Relaxed structures from a DFT study of interstitial Si in AlF3 (R-3c)

They can include metastable forms and reference structures, such as a clean host or a free molecule. Learned potentials proposed many of the starting structures, and made any amorphous part.

A periodic cell (Al16F48Si, charge +4), relaxed in r2SCAN:
65
Lattice="-4.884 -8.4593 0 -9.768 0 0 -4.884 -2.8198 -8.323" pbc="T T T"
Al -19.44 -11.247 -8.267
Al -17.063 -7.077 -8.261
Al -9.824 -2.83 -8.31
Al -12.142 -6.906 -8.212
F -13.624 -7.421 -7.417
F -6.311 -3.025 -7.357
F -14.215 -9.881 -7.307
F -16.112 -8.173 -7.288
F -11.209 -8.173 -7.348
F -8.773 -7.385 -7.265
F -13.688 -3.985 -7.281
F -11.272 -3.078 -7.338
F -9.23 -9.903 -7.223
F -11.667 -5.569 -7.222
F -6.929 -5.644 -7.161
F -8.788 -3.923 -7.243
Al -7.236 -4.103 -6.36
Al -9.75 -8.518 -6.266
Al -14.687 -8.448 -6.313
Al -12.213 -4.136 -6.296
F -13.243 -8.621 -5.288
F -10.264 -7.069 -5.279
F -15.049 -6.968 -5.294
F -7.749 -2.738 -5.281
F -10.797 -9.554 -5.154
F -15.649 -9.514 -5.2
F -13.027 -5.304 -5.189
F -5.833 -4.518 -5.238
F -10.698 -4.403 -5.244
F -12.69 -2.816 -5.23
F -8.367 -8.76 -5.127
F -8.213 -5.137 -4.827
Al -12.368 -9.711 -4.319
Al -10.143 -5.705 -4.31
Al -14.479 -5.615 -4.296
Al -12.213 -1.457 -4.214
F -6.442 -6.032 -3.273
F -8.702 -6.551 -3.163
F -8.748 -1.807 -3.159
F -11.826 -8.52 -3.124
F -6.86 -8.535 -3.117
F -13.71 -6.721 -3.113
F -11.319 -5.971 -3.133
Si -7.788 -5.018 -3.148
F -4.523 -4.251 -3.099
F -6.996 -3.664 -3.13
F -11.178 -2.529 -3.133
F -3.905 -1.817 -3.128
F -9.329 -4.345 -3.003
Al -12.257 -7.081 -2.034
Al -9.831 -2.66 -1.962
Al -7.164 -7.386 -1.923
Al -4.67 -2.88 -1.935
F -7.679 -5.489 -1.466
F -10.732 -7.397 -1.124
F -5.309 -1.441 -1.094
F -10.279 -1.251 -1.056
F -13.177 -8.185 -1.017
F -8.321 -8.165 -0.988
F -5.757 -7.232 -0.999
F -12.634 -5.632 -1.038
F -5.834 -3.857 -0.986
F -10.722 -3.833 -0.969
F -8.32 -3.099 -1.022
F -3.289 -3.098 -0.963

A periodic cell (Al38F114Si), relaxed in r2SCAN:
153
Lattice="0 0 -12.4844 7.326 9.8692 4.1615 12.21 -1.4099 -4.1615" pbc="T T T"
F 12.652 -0.014 -15.593
Al 12.23 1.418 -14.574
F 11.848 2.858 -13.558
F 6.3 0.368 -13.515
F 11.192 0.372 -13.533
F 8.752 1.105 -13.495
F 13.638 1.057 -13.51
F 16.082 5.493 -13.288
Al 0.007 0.004 -12.468
Al 4.866 -0.024 -12.479
Al 9.767 0.017 -12.485
Al 12.241 4.263 -12.495
F 10.775 -1.068 -11.461
F 8.324 -0.333 -11.455
F 3.484 2.941 -11.511
F 8.418 3.187 -11.491
F 13.243 3.181 -11.457
F 3.425 -0.365 -11.448
F 5.313 1.276 -11.351
F 10.209 1.407 -11.437
F 6.022 3.588 -11.446
F 10.824 3.893 -11.446
F 15.675 3.871 -11.418
F 12.654 5.669 -11.437
F 15.668 7.438 -11.418
F 18.113 8.123 -11.417
Al 4.88 2.743 -10.378
Al 9.793 2.829 -10.413
Al 14.647 2.81 -10.401
Al 12.212 7.062 -10.397
Al 17.096 7.06 -10.381
F 6.922 -0.004 -9.36
F 11.744 -0.014 -9.365
F 13.626 1.732 -9.386
F 8.748 1.768 -9.385
F 11.202 2.472 -9.372
F 4.44 4.217 -9.355
F 9.355 4.236 -9.375
F 11.197 5.988 -9.362
F 8.755 6.705 -9.368
F 13.637 6.716 -9.353
F 11.753 8.453 -9.358
F 16.669 8.482 -9.36
F 2.005 -0.016 -9.346
F 3.863 1.722 -9.322
F 6.288 2.463 -9.296
F 14.243 4.22 -9.346
F 6.317 6.041 -9.297
F 16.069 5.996 -9.348
Al 2.425 1.393 -8.304
Al 7.34 1.413 -8.311
Al 12.204 1.396 -8.333
Al 9.762 5.641 -8.326
Al 14.642 5.645 -8.322
Al 4.88 5.665 -8.288
F 13.218 0.269 -7.351
F 3.439 0.325 -7.271
F 8.361 0.364 -7.274
F 0.998 1.054 -7.262
F 5.913 1.065 -7.264
F 2.85 2.806 -7.273
F 7.782 2.829 -7.287
F 12.633 2.817 -7.333
F 5.898 4.561 -7.289
F 10.77 4.57 -7.288
F 15.673 4.594 -7.257
F 8.33 5.303 -7.281
F 13.214 5.303 -7.292
F 10.174 7.037 -7.27
F 15.075 7.041 -7.272
F 13.21 8.742 -7.309
F 8.324 8.79 -7.264
F 10.794 1.162 -7.236
F 5.344 7.032 -7.18
Al 12.2 4.214 -6.27
Al 14.634 8.466 -6.261
Al 4.887 -0.001 -6.245
Al 9.785 0.073 -6.206
Al 7.323 4.228 -6.245
Al 9.749 8.448 -6.232
Al 19.51 8.446 -6.239
F 14.113 1.259 -5.289
F 6.318 3.099 -5.266
F 13.625 3.764 -5.315
F 16.093 8.114 -5.254
F 8.767 -1 -5.16
F 6.307 -0.265 -5.15
F 11.209 -0.304 -5.164
F 4.43 1.394 -5.225
F 9.325 1.453 -5.18
F 11.177 3.172 -5.216
F 3.862 3.866 -5.2
F 8.743 3.919 -5.181
F 6.875 5.634 -5.185
F 11.836 5.622 -5.186
F 8.736 7.38 -5.189
F 13.648 7.397 -5.196
F 18.445 7.358 -5.247
F 11.192 8.113 -5.208
F 6.295 8.134 -5.139
F 16.448 5.494 -4.921
Al 14.668 2.592 -4.329
Al 4.894 2.781 -4.204
Al 12.202 7.065 -4.162
Al 9.768 2.85 -4.149
Al 7.305 7.04 -4.142
Al 17.085 7.238 -4.079
Si 15.65 4.449 -3.411
F 5.416 4.233 -3.281
F 2.906 -0.056 -3.152
F 3.461 2.411 -3.162
F 13.266 2.412 -3.166
F 17.636 8.655 -3.172
F 7.8 0.055 -3.074
F 5.907 1.742 -3.139
F 10.794 1.772 -3.126
F 8.347 2.509 -3.104
F 10.201 4.246 -3.112
F 8.314 5.966 -3.116
F 10.751 6.724 -3.139
F 7.739 8.441 -3.097
F 12.63 8.491 -3.135
F 13.195 6.1 -3.047
F 5.868 6.722 -3.041
F 15.677 7.202 -2.969
Al 4.893 5.504 -2.162
Al 2.44 1.316 -2.143
Al 7.327 1.443 -2.062
Al 9.765 5.647 -2.086
Al 14.66 5.918 -1.951
F 3.922 4.222 -1.389
F 1.428 0.266 -1.074
F 6.912 2.853 -1.085
F 9.327 7.047 -1.056
F 11.199 8.777 -1.063
F 3.856 1.046 -1.047
F 8.737 4.608 -1.036
F 13.666 4.674 -1.019
F 6.254 5.255 -1.041
F 11.191 5.318 -1.036
F 8.716 9.504 -1.017
F 14.116 7.201 -0.924
Al 7.325 4.218 0.009
Al 9.772 8.425 -0.02
Al 14.659 8.561 0.073
F 7.638 5.652 1.048
F 10.802 7.366 1.012
F 5.94 7.66 1.087
F 8.375 8.094 1.061
F 13.23 8.206 1.125
F 4.959 5.573 1.17
Al 7.313 7.078 2.106
F 6.905 8.471 3.164

A periodic cell (Al16F48Si, charge -1, atomic moments summing to 0.4 μB), relaxed in r2SCAN:
65
Lattice="-4.884 -8.4593 0 -9.768 0 0 -4.884 -2.8198 -8.323" pbc="T T T"
Al -7.568 -7.23 -8.281
F -14.746 -5.917 -7.748
F -6.336 -3.268 -7.382
F -11.232 -3.219 -7.355
F -14.332 -9.942 -7.32
F -9.382 -9.919 -7.328
F -11.195 -8.199 -7.339
F -8.964 -7.418 -7.275
F -11.789 -5.708 -7.294
F -7.272 -5.722 -7.277
F -8.827 -3.871 -7.312
F -13.614 -3.827 -7.336
F -13.452 -7.683 -7.248
F -16.373 -8.352 -6.96
Al -14.71 -8.55 -6.268
Al -12.238 -4.268 -6.311
Al -7.386 -4.289 -6.309
Al -9.829 -8.532 -6.25
F -10.768 -9.635 -5.255
F -13.214 -8.866 -5.257
F -15.056 -7.113 -5.262
F -8.382 -5.381 -5.26
F -13.251 -5.32 -5.277
F -10.827 -4.632 -5.267
F -5.942 -4.645 -5.29
F -12.636 -2.851 -5.264
F -7.73 -2.857 -5.277
F -8.395 -8.858 -5.205
F -10.26 -7.125 -5.166
F -15.601 -9.624 -5.126
Al -14.675 -5.69 -4.261
Al -12.184 -9.89 -4.243
Al -9.791 -5.649 -4.207
Al -12.22 -1.463 -4.198
F -9.213 -4.138 -3.448
F -8.729 -1.647 -3.256
F -11.745 -8.455 -3.213
F -6.961 -8.49 -3.16
F -13.636 -6.763 -3.242
F -6.324 -6.048 -3.216
F -4.502 -4.28 -3.226
F -11.204 -2.522 -3.208
F -6.317 -2.518 -3.196
F -3.895 -1.814 -3.179
F -8.791 -6.702 -3.138
F -11.212 -5.926 -3.099
Al -9.623 -2.771 -2.289
Al -12.254 -7.076 -2.14
Al -7.337 -7.072 -2.135
Al -4.904 -2.885 -2.144
F -10.153 -1.307 -1.259
F -7.958 -2.991 -1.217
F -13.214 -8.193 -1.128
F -8.371 -8.114 -1.081
F -10.83 -7.433 -1.103
F -5.91 -7.39 -1.089
F -12.922 -5.8 -1.061
F -7.677 -5.635 -1.147
F -5.808 -4.002 -1.077
F -3.525 -3.243 -1.115
F -5.321 -1.45 -1.115
Si -10.329 -4.157 -0.67
Al -7.295 -4.246 -0.075
Al -9.78 -0.043 -0.083
Al -4.933 -0.038 -0.071

A periodic cell (Al16F48Si, charge +1, atomic moments summing to 0.5 μB), relaxed in r2SCAN:
65
Lattice="-4.884 -8.4593 0 -9.768 0 0 -4.884 -2.8198 -8.323" pbc="T T T"
F -9.348 -9.794 -7.383
F -13.548 -3.948 -7.394
F -6.389 -3.234 -7.393
F -14.203 -9.887 -7.29
F -16.087 -8.15 -7.293
F -11.209 -8.136 -7.309
F -13.642 -7.385 -7.288
F -8.735 -7.342 -7.285
F -11.732 -5.703 -7.284
F -6.889 -5.671 -7.301
F -8.816 -3.923 -7.285
F -11.188 -3.16 -7.307
Al -14.646 -8.474 -6.274
Al -9.759 -8.38 -6.309
Al -12.124 -4.297 -6.311
Al -7.403 -4.288 -6.309
F -15.644 -9.533 -5.208
F -10.841 -9.422 -5.211
F -8.385 -8.905 -5.205
F -13.234 -8.809 -5.203
F -15.064 -7.083 -5.203
F -10.178 -7.044 -5.213
F -8.347 -5.32 -5.212
F -13.264 -5.229 -5.21
F -5.958 -4.702 -5.204
F -10.76 -4.596 -5.211
F -12.491 -2.834 -5.208
F -7.635 -2.833 -5.208
Si -4.87 -2.837 -5.208
Al -17.007 -9.831 -4.106
Al -12.284 -9.84 -4.108
Al -14.641 -5.748 -4.108
Al -9.761 -5.653 -4.142
F -11.77 -8.459 -3.111
F -6.845 -8.425 -3.132
F -13.616 -6.788 -3.135
F -8.756 -6.743 -3.129
F -11.204 -5.978 -3.126
F -6.322 -5.991 -3.105
F -9.318 -4.243 -3.126
F -11.181 -2.511 -3.117
F -8.811 -1.746 -3.13
F -4.46 -4.336 -3.031
F -6.383 -2.439 -3.03
F -3.774 -1.722 -3.019
Al -12.188 -7.055 -2.067
Al -7.333 -7.055 -2.066
Al -9.76 -2.852 -2.068
Al -4.875 -2.833 -2.051
F -13.204 -8.135 -1.056
F -5.89 -7.391 -1.052
F -10.192 -1.43 -1.061
F -8.32 -8.151 -1.048
F -10.753 -7.373 -1.046
F -12.645 -5.653 -1.047
F -7.78 -5.654 -1.047
F -10.754 -3.933 -1.048
F -5.891 -3.916 -1.042
F -8.32 -3.156 -1.046
F -3.436 -3.171 -1.034
F -5.309 -1.417 -1.037
Al -9.762 -8.457 -0.027
Al -12.188 -4.253 -0.026
Al -7.334 -4.253 -0.028
Al -9.762 -0.017 -0.042

A periodic cell (Al16F48Si, charge +3, net moment 1 μB), relaxed in HSE06:
65
Lattice="-4.884 -8.4593 0 -9.768 0 0 -4.884 -2.8198 -8.323" pbc="T T T"
Al -12.211 -7.05 -8.318
F -9.327 -9.841 -7.313
F -16.071 -8.152 -7.315
F -11.164 -8.09 -7.308
F -13.64 -7.436 -7.314
F -6.778 -5.674 -7.297
F -11.834 -5.622 -7.308
F -8.85 -3.984 -7.299
F -11.237 -3.158 -7.318
F -6.35 -3.035 -7.296
F -14.213 -9.942 -7.22
F -8.705 -7.338 -7.222
F -13.714 -3.87 -7.221
Al -7.327 -4.231 -6.603
Al -14.666 -8.47 -6.276
Al -9.753 -8.465 -6.275
Al -12.213 -4.213 -6.275
F -15.668 -9.465 -5.185
F -10.855 -9.544 -5.242
F -13.241 -8.766 -5.188
F -8.39 -8.838 -5.186
F -10.205 -7.081 -5.187
F -15.048 -6.977 -5.24
F -13.182 -5.296 -5.183
F -10.729 -4.627 -5.239
F -12.571 -2.845 -5.186
F -8.144 -5.26 -5.071
F -6.024 -4.421 -5.069
F -7.812 -3.003 -5.07
Al -17.095 -9.869 -4.179
Al -12.203 -9.635 -4.116
Al -14.455 -5.763 -4.114
Al -9.973 -5.748 -4.114
Si -7.327 -4.227 -3.884
F -6.379 -5.92 -3.258
F -9.261 -4.205 -3.259
F -6.341 -2.568 -3.26
F -11.663 -8.395 -3.054
F -6.971 -8.43 -3.125
F -13.649 -6.852 -3.054
F -8.812 -6.656 -3.099
F -11.317 -5.903 -3.052
F -4.483 -4.304 -3.097
F -11.142 -2.438 -3.126
F -3.872 -1.822 -3.129
F -8.683 -1.728 -3.095
Al -7.381 -7.119 -2.015
Al -12.21 -7.049 -1.968
Al -4.794 -2.833 -2.014
Al -9.802 -2.735 -2.014
F -5.864 -7.378 -1.103
F -7.71 -5.643 -1.083
F -10.786 -3.922 -1.107
F -5.908 -3.854 -1.081
F -8.36 -3.19 -1.083
F -5.33 -1.389 -1.106
F -13.158 -8.188 -1.006
F -8.348 -8.162 -0.982
F -10.748 -7.299 -1.008
F -12.725 -5.658 -1.009
F -3.406 -3.147 -0.985
F -10.221 -1.375 -0.985
Al -14.606 -8.409 -0.011
Al -9.834 -8.444 -0.012
Al -12.19 -4.295 -0.013

A periodic cell (Al16F48Si, charge +2), relaxed in HSE06:
65
Lattice="-4.884 -8.4593 0 -9.768 0 0 -4.884 -2.8198 -8.323" pbc="T T T"
Al -17.101 -7.087 -8.306
Al -12.211 -7.063 -8.269
Al -14.638 -2.817 -8.303
Al -9.799 -2.825 -8.303
F -14.217 -9.882 -7.292
F -9.318 -9.886 -7.288
F -16.101 -8.153 -7.291
F -11.19 -8.15 -7.331
F -13.657 -7.417 -7.327
F -8.774 -7.387 -7.286
F -6.915 -5.67 -7.257
F -11.796 -5.637 -7.321
F -13.659 -3.923 -7.29
F -6.306 -3.162 -7.252
F -11.222 -3.148 -7.286
F -8.777 -3.89 -7.248
Al -14.679 -8.484 -6.274
Al -9.755 -8.491 -6.276
Al -12.214 -4.219 -6.272
Al -7.329 -4.243 -6.308
F -15.661 -9.547 -5.216
F -10.797 -9.535 -5.241
F -13.243 -8.789 -5.228
F -8.347 -8.801 -5.209
F -15.059 -7.059 -5.237
F -10.223 -7.096 -5.235
F -13.187 -5.317 -5.227
F -10.785 -4.597 -5.232
F -12.652 -2.841 -5.213
F -8.34 -5.258 -5.115
F -5.946 -4.617 -5.135
F -7.704 -2.867 -5.118
Al -17.101 -9.886 -4.214
Al -12.219 -9.762 -4.205
Al -14.549 -5.707 -4.21
Al -9.884 -5.73 -4.214
F -6.905 -8.503 -3.133
F -11.796 -8.443 -3.126
F -13.633 -6.733 -3.118
F -8.729 -6.663 -3.132
F -6.283 -6.084 -3.136
F -11.227 -5.999 -3.117
F -9.434 -4.25 -3.122
Si -7.367 -4.262 -3.123
F -4.551 -4.243 -3.13
F -11.221 -2.49 -3.141
F -6.272 -2.396 -3.124
F -8.726 -1.833 -3.124
F -3.857 -1.752 -3.131
Al -7.337 -7.192 -2.048
Al -12.22 -7.063 -2.042
Al -9.881 -2.758 -2.04
Al -4.787 -2.779 -2.048
F -7.709 -5.62 -1.145
F -5.95 -3.874 -1.126
F -8.346 -3.229 -1.128
F -8.359 -8.165 -1.026
F -13.231 -8.149 -1.046
F -10.776 -7.4 -1.043
F -5.915 -7.411 -1.016
F -12.647 -5.648 -1.04
F -10.789 -3.886 -1.022
F -3.426 -3.174 -1.029
F -10.226 -1.389 -1.023
F -5.295 -1.429 -1.014

A periodic cell (Al16F48Si, charge +1, net moment 1 μB), relaxed in HSE06:
65
Lattice="-4.884 -8.4593 0 -9.768 0 0 -4.884 -2.8198 -8.323" pbc="T T T"
Al -17.101 -7.082 -8.311
Al -12.218 -7.063 -8.292
Al -14.644 -2.826 -8.309
Al -9.79 -2.826 -8.31
F -14.23 -9.884 -7.289
F -9.327 -9.885 -7.289
F -16.102 -8.153 -7.29
F -11.197 -8.136 -7.283
F -13.651 -7.413 -7.276
F -8.769 -7.397 -7.289
F -6.916 -5.66 -7.303
F -11.797 -5.648 -7.277
F -13.653 -3.913 -7.29
F -8.769 -3.897 -7.299
F -11.22 -3.155 -7.289
F -6.315 -3.173 -7.297
Al -14.675 -8.483 -6.267
Al -9.76 -8.483 -6.269
Al -12.218 -4.227 -6.267
Al -7.333 -4.245 -6.286
F -8.432 -5.345 -5.307
F -5.833 -4.648 -5.306
F -7.736 -2.748 -5.298
F -15.665 -9.551 -5.21
F -10.776 -9.535 -5.227
F -13.251 -8.764 -5.199
F -8.343 -8.805 -5.207
F -15.079 -7.079 -5.221
F -10.234 -7.109 -5.202
F -13.171 -5.322 -5.2
F -10.799 -4.578 -5.222
F -12.649 -2.836 -5.209
Al -12.219 -9.792 -4.227
Al -14.579 -5.696 -4.227
Al -9.852 -5.704 -4.229
Al -12.217 -1.425 -4.193
F -11.812 -8.457 -3.132
F -6.927 -8.49 -3.124
F -13.626 -6.715 -3.131
F -8.705 -6.624 -3.13
F -6.258 -6.104 -3.122
F -11.21 -6.016 -3.13
F -9.476 -4.245 -3.129
Si -7.339 -4.245 -3.127
F -4.586 -4.244 -3.129
F -11.208 -2.472 -3.127
F -6.256 -2.382 -3.131
F -8.704 -1.866 -3.124
F -3.857 -1.771 -3.123
Al -12.217 -7.064 -2.062
Al -7.336 -7.156 -2.028
Al -9.852 -2.785 -2.026
Al -4.811 -2.791 -2.029
F -8.366 -8.186 -1.055
F -3.404 -3.168 -1.055
F -10.235 -1.378 -1.054
F -13.226 -8.144 -1.048
F -10.78 -7.399 -1.046
F -5.892 -7.412 -1.028
F -12.648 -5.653 -1.046
F -7.737 -5.742 -0.955
F -10.8 -3.911 -1.036
F -5.835 -3.842 -0.954
F -5.31 -1.41 -1.032
F -8.435 -3.143 -0.944

A periodic cell (Al16F48Si), relaxed in HSE06:
65
Lattice="-4.884 -8.4593 0 -9.768 0 0 -4.884 -2.8198 -8.323" pbc="T T T"
Al -9.738 -2.842 -8.305
F -13.607 -4.139 -7.557
F -11.107 -8.186 -7.392
F -8.72 -7.407 -7.353
F -11.597 -5.779 -7.382
F -14.232 -9.889 -7.266
F -16.028 -8.096 -7.292
F -13.565 -7.425 -7.268
F -6.92 -5.641 -7.333
F -8.699 -3.859 -7.261
F -11.17 -3.23 -7.3
F -6.247 -3.23 -7.312
F -9.201 -9.937 -7.151
Al -12.17 -4.493 -6.39
Al -14.626 -8.481 -6.235
Al -9.72 -8.369 -6.247
Al -7.277 -4.253 -6.247
F -10.191 -6.924 -5.303
F -13.187 -5.642 -5.292
F -15.672 -9.52 -5.205
F -10.829 -9.231 -5.17
F -13.229 -8.84 -5.185
F -8.335 -5.257 -5.212
F -5.931 -4.857 -5.24
F -10.785 -4.585 -5.199
Si -13.149 -2.824 -5.184
F -7.59 -2.819 -5.204
F -4.96 -2.807 -5.199
F -8.308 -8.477 -5.117
F -15.086 -7.175 -5.109
Al -12.164 -9.847 -4.159
Al -14.602 -5.737 -4.163
Al -9.738 -5.622 -4.17
Al -7.287 -9.622 -4.016
F -4.309 -4.159 -3.268
F -11.804 -8.466 -3.067
F -13.606 -6.699 -3.056
F -8.68 -6.684 -3.141
F -11.141 -6.016 -3.117
F -9.347 -4.218 -3.133
F -11.167 -2.415 -3.096
F -6.248 -2.412 -3.094
F -8.7 -1.786 -3.144
F -6.718 -8.329 -3.028
F -6.222 -5.917 -3.02
F -3.846 -1.495 -2.843
Al -12.154 -7.052 -2.058
Al -9.734 -2.802 -2.096
Al -4.838 -2.784 -2.065
Al -7.281 -6.994 -2.023
F -5.862 -3.961 -1.162
F -8.297 -3.185 -1.061
F -3.417 -3.211 -1.084
F -10.181 -1.345 -1.148
F -13.186 -8.069 -1
F -8.302 -8.094 -1.021
F -10.731 -7.418 -1.032
F -12.545 -5.639 -1.045
F -7.808 -5.64 -1.046
F -10.725 -3.865 -1.044
F -5.865 -7.323 -0.926
F -5.301 -1.476 -0.931
Al -7.279 -4.292 -0.063
Al -12.153 -4.231 -0.025
Al -9.722 -0.035 -0.016

A periodic cell (Al16F48Si, charge -1, net moment 1 μB), relaxed in HSE06:
65
Lattice="-4.884 -8.4593 0 -9.768 0 0 -4.884 -2.8198 -8.323" pbc="T T T"
Al -9.736 -2.852 -8.306
Al -14.589 -2.831 -8.311
F -13.623 -4.122 -7.543
F -11.135 -8.156 -7.363
F -8.734 -7.376 -7.374
F -11.644 -5.755 -7.355
F -6.278 -3.225 -7.351
F -14.231 -9.896 -7.263
F -9.291 -9.842 -7.27
F -16.044 -8.109 -7.303
F -13.596 -7.447 -7.301
F -6.911 -5.646 -7.324
F -8.688 -3.873 -7.257
F -11.147 -3.244 -7.333
Al -9.703 -8.385 -6.257
Al -12.176 -4.445 -6.347
Al -14.638 -8.487 -6.233
Al -7.252 -4.246 -6.243
F -10.161 -6.921 -5.311
F -13.172 -5.775 -5.303
F -5.9 -4.839 -5.254
F -4.937 -2.771 -5.298
F -15.629 -9.515 -5.185
F -10.827 -9.207 -5.161
F -13.22 -8.829 -5.19
F -8.285 -5.255 -5.179
F -10.7 -4.586 -5.235
F -7.59 -2.806 -5.219
F -8.294 -8.454 -5.147
F -15.12 -7.174 -5.132
Si -13.112 -2.957 -5.013
Al -12.146 -9.842 -4.169
Al -14.58 -5.74 -4.177
Al -9.728 -5.619 -4.175
Al -7.312 -9.656 -4.055
F -11.795 -8.468 -3.063
F -13.622 -6.747 -3.052
F -8.714 -6.696 -3.122
F -11.151 -6.014 -3.135
F -6.269 -5.98 -3.083
F -4.51 -4.294 -3.092
F -9.338 -4.226 -3.113
F -11.113 -2.377 -3.066
F -6.244 -2.411 -3.112
F -8.665 -1.791 -3.141
F -6.755 -8.36 -3.04
F -3.89 -1.409 -2.801
Al -12.153 -7.05 -2.065
Al -9.722 -2.788 -2.089
Al -4.824 -2.777 -2.09
Al -7.284 -7.012 -2.04
F -12.541 -5.626 -1.065
F -7.773 -5.629 -1.062
F -5.88 -3.906 -1.109
F -8.302 -3.179 -1.052
F -3.399 -3.189 -1.092
F -10.143 -1.33 -1.137
F -13.164 -8.063 -0.992
F -8.298 -8.078 -0.997
F -10.718 -7.406 -1.046
F -5.862 -7.338 -0.968
F -10.718 -3.858 -1.031
F -5.306 -1.483 -0.926
Al -7.284 -4.275 -0.046
Al -12.156 -4.225 -0.031

A periodic cell (Al16F48Si, charge -2), relaxed in HSE06:
65
Lattice="-4.884 -8.4593 0 -9.768 0 0 -4.884 -2.8198 -8.323" pbc="T T T"
Al -19.48 -11.267 -8.315
Al -9.755 -2.873 -8.301
F -9.285 -9.758 -7.399
F -11.133 -8.1 -7.384
F -8.734 -7.334 -7.391
F -13.62 -4.014 -7.444
F -6.33 -3.211 -7.426
F -16.059 -8.081 -7.293
F -13.593 -7.486 -7.344
F -11.703 -5.668 -7.324
F -6.898 -5.639 -7.327
F -11.184 -3.223 -7.255
F -14.282 -9.902 -7.237
F -8.708 -3.88 -7.239
Al -9.719 -8.382 -6.304
Al -7.242 -4.234 -6.256
Al -14.662 -8.465 -6.217
Al -12.224 -4.399 -6.198
F -4.955 -2.631 -5.559
F -10.101 -6.906 -5.332
F -12.995 -5.924 -5.317
F -5.897 -4.789 -5.266
F -7.6 -2.787 -5.25
F -15.717 -9.511 -5.208
F -10.883 -9.138 -5.196
F -13.265 -8.859 -5.171
F -8.317 -8.607 -5.239
F -15.057 -7.102 -5.179
F -8.285 -5.23 -5.177
F -10.705 -4.554 -5.168
Si -3.684 -3.192 -4.652
Al -12.144 -9.845 -4.176
Al -9.71 -5.623 -4.167
Al -7.393 -9.751 -4.064
Al -14.443 -5.619 -4.134
F -6.32 -6.039 -3.223
F -6.232 -2.447 -3.178
F -6.746 -8.398 -3.098
F -13.567 -6.897 -3.127
F -8.727 -6.719 -3.135
F -11.136 -6.037 -3.134
F -9.318 -4.239 -3.089
F -11.127 -2.425 -3.075
F -8.672 -1.806 -3.149
F -11.742 -8.521 -3.038
F -3.883 -1.154 -2.8
F -4.527 -4.757 -2.508
Al -4.691 -2.851 -2.272
Al -12.152 -7.086 -2.074
Al -7.259 -7.021 -2.095
Al -9.728 -2.789 -2.09
F -7.682 -5.573 -1.129
F -5.922 -3.721 -1.065
F -3.319 -3.114 -1.11
F -10.133 -1.347 -1.117
F -13.151 -8.109 -1.001
F -10.726 -7.42 -1.033
F -5.832 -7.35 -1.039
F -12.484 -5.663 -1.04
F -10.703 -3.873 -1.032
F -8.34 -3.131 -1.028
F -5.245 -1.457 -0.962
F -8.276 -7.991 -0.941
Al -7.274 -4.201 -0.055
Al -12.158 -4.212 -0.05

A periodic cell (Al16F48Si, charge +3, net moment 1 μB), relaxed in DD-RSH-CAM:
65
Lattice="-4.884 -8.4593 0 -9.768 0 0 -4.884 -2.8198 -8.323" pbc="T T T"
Al -12.211 -7.049 -8.314
F -9.456 -9.827 -7.334
F -15.994 -8.049 -7.335
F -11.098 -7.968 -7.295
F -13.564 -7.556 -7.297
F -6.871 -5.672 -7.311
F -11.973 -5.627 -7.294
F -8.802 -3.904 -7.313
F -11.184 -3.276 -7.337
F -6.307 -3.116 -7.312
F -14.335 -9.951 -7.205
F -8.638 -7.439 -7.208
F -13.661 -3.76 -7.206
Al -7.327 -4.231 -6.619
Al -14.664 -8.47 -6.268
Al -9.753 -8.463 -6.268
Al -12.215 -4.214 -6.268
F -14.938 -6.965 -5.25
F -10.918 -9.452 -5.246
F -15.742 -9.344 -5.188
F -8.456 -8.96 -5.19
F -13.309 -8.883 -5.158
F -10.07 -7.082 -5.158
F -13.251 -5.179 -5.155
F -10.775 -4.729 -5.248
F -12.432 -2.841 -5.191
F -8.155 -5.212 -5.064
F -6.058 -4.452 -5.062
F -7.768 -3.015 -5.065
Al -17.095 -9.869 -4.176
Al -12.203 -9.648 -4.098
Al -14.467 -5.758 -4.097
Al -9.963 -5.741 -4.098
Si -7.326 -4.223 -3.943
F -6.362 -5.972 -3.292
F -9.313 -4.192 -3.293
F -6.306 -2.532 -3.294
F -7.1 -8.427 -3.13
F -8.771 -6.553 -3.067
F -4.591 -4.32 -3.064
F -11.075 -2.329 -3.131
F -3.808 -1.937 -3.133
F -8.619 -1.815 -3.068
F -11.754 -8.4 -3.045
F -13.606 -6.772 -3.047
F -11.271 -5.981 -3.047
Al -7.374 -7.108 -2.025
Al -12.21 -7.05 -1.968
Al -4.808 -2.833 -2.023
Al -9.796 -2.747 -2.024
F -5.899 -7.481 -1.133
F -7.57 -5.643 -1.078
F -10.855 -3.841 -1.132
F -5.978 -3.732 -1.075
F -8.429 -3.31 -1.078
F -5.223 -1.367 -1.135
F -13.2 -8.106 -1.003
F -8.388 -8.046 -0.966
F -10.799 -7.378 -1.004
F -12.631 -5.662 -1.006
F -3.487 -3.239 -0.966
F -10.102 -1.4 -0.966
Al -14.605 -8.41 -0.018
Al -9.835 -8.443 -0.019
Al -12.191 -4.296 -0.019
